Computed properties of RbTlTe (Pnma)

This crystal was derived from AgTlTe (Pnma) by replacing Ag by Rb.

The DFT code relaxed the cell in PBEsol, with the DFT code's soft PAW datasets, plane waves to 420 eV, Gaussian smearing of 0.1 eV. That geometry also served for the hybrid HSE06. A copy was also relaxed with the machine-learned potential PET-MAD-S 1.6.

Computing times, on virtual CPUs of a shared Intel Xeon (Granite Rapids) server
Method | k-points | One run
PBEsol | 4×6×4 | 4.7 min on 1 CPU
HSE06 | 2×4×2 | 6.9 min on 4 CPUs
PET-MAD-S 1.6 | n/a | under 1 s on 1 CPU
One run is the wall time to compute the 12-atom cell from scratch, at fixed geometry with those k-points, plus any analysis of its bands, orbitals and charges, which differs between methods.

An atom moved by 0.9 Å as the cell relaxed, so its bonds may not be those that it was built with. The cell's proportions changed by 60% as it relaxed. Spin-orbit coupling is left out of the properties listed below, though the crystal holds Te and Tl.

The crystal is orthorhombic, Pnma (No. 62), with a = 8.117 Å, b = 5.104 Å, c = 11.809 Å. Its sites are Rb 4c (0.153, 1/4, 0.6237); Te 4c (0.215, 1/4, 0.9268); Tl 4c (0.494, 1/4, 0.3533).

Property | PBEsol | HSE06 | PET-MAD-S 1.6
Band gap (eV) | 1.14 | 1.74 | n/a
Formation energy (eV/atom) | −0.615 | n/a | −0.845
Volume per atom (Å³) | 40.77 | n/a | 42.39
Bulk modulus (GPa) | n/a | n/a | 13
Highest TO phonon at Γ (cm⁻¹) | 107 | n/a | 117

In PBEsol the gap is indirect; the valence edge is mainly Te p; the conduction edge is mainly Tl p.

At 0 K, PBEsol finds no imaginary vibration at the zone centre.